Relaxed structures: CaAg2Ge2

In CaAg2Ge2, a fraction x of the Ag atoms was replaced by Mn. Every composition used one cell of 10 atoms with 4 of these sites, and the atoms and the lattice relaxed.

CaAg2Ge2 (Fmmm), relaxed in GAM (VASP):
{"group": "Fmmm", "cell": {"a": 6.24, "b": 6.241, "c": 11.444}, "sites": [["Ag", "8f", 0.25, 0.25, 0.25], ["Ca", "4a", 0, 0, 0], ["Ge", "8i", 0, 0, 0.3935]]}

CaAg2Ge2 (Fmmm), relaxed in r2SCAN+rVV10 (our DFT code):
{"group": "Fmmm", "cell": {"a": 6.066, "b": 6.073, "c": 10.885}, "sites": [["Ag", "8f", 0.25, 0.25, 0.25], ["Ca", "4a", 0, 0, 0], ["Ge", "8i", 0, 0, 0.3904]]}

CaAg2Ge2 (Fmmm), relaxed in HSE06 (our DFT code):
{"group": "Fmmm", "cell": {"a": 6.14, "b": 6.144, "c": 10.933}, "sites": [["Ag", "8f", 0.25, 0.25, 0.25], ["Ca", "4a", 0, 0, 0], ["Ge", "8i", 0, 0, 0.3904]]}

Ca2MnAg3Ge4 (C222), spin-polarized, relaxed in PBEsol (our DFT code):
{"group": "C222", "cell": {"a": 6.006, "b": 10.654, "c": 5.998}, "sites": [["Ag", "2a", 0, 0, 0], ["Ag", "2c", 0, 0.5, 0.5], ["Ag", "2d", 0, 0, 0.5], ["Ca", "4k", 0.25, 0.25, 0.7411], ["Ge", "8l", 0.2324, 0.364, 0.2309], ["Mn", "2b", 0, 0.5, 0]]}

Ca2MnAg3Ge4 (C222), spin-polarized, relaxed in HSE06 (our DFT code):
{"group": "C222", "cell": {"a": 6.095, "b": 11.073, "c": 6.077}, "sites": [["Ag", "2a", 0, 0, 0], ["Ag", "2c", 0, 0.5, 0.5], ["Ag", "2d", 0, 0, 0.5], ["Ca", "4k", 0.25, 0.25, 0.7439], ["Ge", "8l", 0.2452, 0.3589, 0.2439], ["Mn", "2b", 0, 0.5, 0]]}

CaMnAgGe2 (F222), spin-polarized, relaxed in r2SCAN (our DFT code):
{"group": "F222", "cell": {"a": 6.04, "b": 6.043, "c": 10.861}, "sites": [["Ag", "4d", 0.25, 0.25, 0.75], ["Ca", "4a", 0, 0, 0], ["Ge", "8g", 0, 0, 0.3869], ["Mn", "4c", 0.25, 0.25, 0.25]]}

CaMnAgGe2 (F222), spin-polarized, relaxed in PBEsol (our DFT code):
{"group": "F222", "cell": {"a": 5.955, "b": 5.962, "c": 10.636}, "sites": [["Ag", "4d", 0.25, 0.25, 0.75], ["Ca", "4a", 0, 0, 0], ["Ge", "8g", 0, 0, 0.3838], ["Mn", "4c", 0.25, 0.25, 0.25]]}

CaMnAgGe2 (F222), spin-polarized, relaxed in GAM (VASP):
{"group": "F222", "cell": {"a": 6.148, "b": 6.152, "c": 11.288}, "sites": [["Ag", "4d", 0.25, 0.25, 0.75], ["Ca", "4a", 0, 0, 0], ["Ge", "8g", 0, 0, 0.3901], ["Mn", "4c", 0.25, 0.25, 0.25]]}

CaMnAgGe2 (F222), spin-polarized, relaxed in r2SCAN+rVV10 (our DFT code):
{"group": "F222", "cell": {"a": 6.008, "b": 6.012, "c": 10.824}, "sites": [["Ag", "4d", 0.25, 0.25, 0.75], ["Ca", "4a", 0, 0, 0], ["Ge", "8g", 0, 0, 0.387], ["Mn", "4c", 0.25, 0.25, 0.25]]}

CaMnAgGe2 (F222), spin-polarized, relaxed in HSE06 (our DFT code):
{"group": "F222", "cell": {"a": 6.074, "b": 6.081, "c": 11.05}, "sites": [["Ag", "4c", 0.25, 0.25, 0.25], ["Ca", "4a", 0, 0, 0], ["Ge", "8g", 0, 0, 0.3891], ["Mn", "4d", 0.25, 0.25, 0.75]]}

Ca2Mn3AgGe4 (C222), spin-polarized, relaxed in PBEsol (our DFT code) (doubtful):
{"group": "C222", "cell": {"a": 5.792, "b": 10.621, "c": 5.775}, "sites": [["Ag", "2d", 0, 0, 0.5], ["Ca", "4k", 0.25, 0.25, 0.7427], ["Ge", "8l", 0.2356, 0.3687, 0.2341], ["Mn", "2a", 0, 0, 0], ["Mn", "2b", 0, 0.5, 0], ["Mn", "2c", 0, 0.5, 0.5]]}

Ca2Mn3AgGe4 (C222), spin-polarized, relaxed in HSE06 (our DFT code):
{"group": "C222", "cell": {"a": 6.084, "b": 11.075, "c": 6.083}, "sites": [["Ag", "2d", 0, 0, 0.5], ["Ca", "4k", 0.25, 0.25, 0.7437], ["Ge", "8l", 0.2437, 0.3618, 0.2432], ["Mn", "2a", 0, 0, 0], ["Mn", "2b", 0, 0.5, 0], ["Mn", "2c", 0, 0.5, 0.5]]}

CaMn2Ge2 (Fmmm), spin-polarized, relaxed in r2SCAN (our DFT code):
{"group": "Fmmm", "cell": {"a": 5.943, "b": 5.948, "c": 10.947}, "sites": [["Ca", "4a", 0, 0, 0], ["Ge", "8i", 0, 0, 0.3819], ["Mn", "8f", 0.25, 0.25, 0.25]]}

CaMn2Ge2 (started in Fmmm), spin-polarized, relaxed in PBEsol (our DFT code):
{"group": "I4/mmm", "cell": {"a": 3.932, "c": 10.798}, "sites": [["Ca", "2a", 0, 0, 0], ["Ge", "4e", 0, 0, 0.3767], ["Mn", "4d", 0, 0.5, 0.25]]}

CaMn2Ge2 (Fmmm), spin-polarized, relaxed in HSE06 (our DFT code):
{"group": "Fmmm", "cell": {"a": 6.048, "b": 6.053, "c": 11.111}, "sites": [["Ca", "4a", 0, 0, 0], ["Ge", "8i", 0, 0, 0.3861], ["Mn", "8f", 0.25, 0.25, 0.25]]}
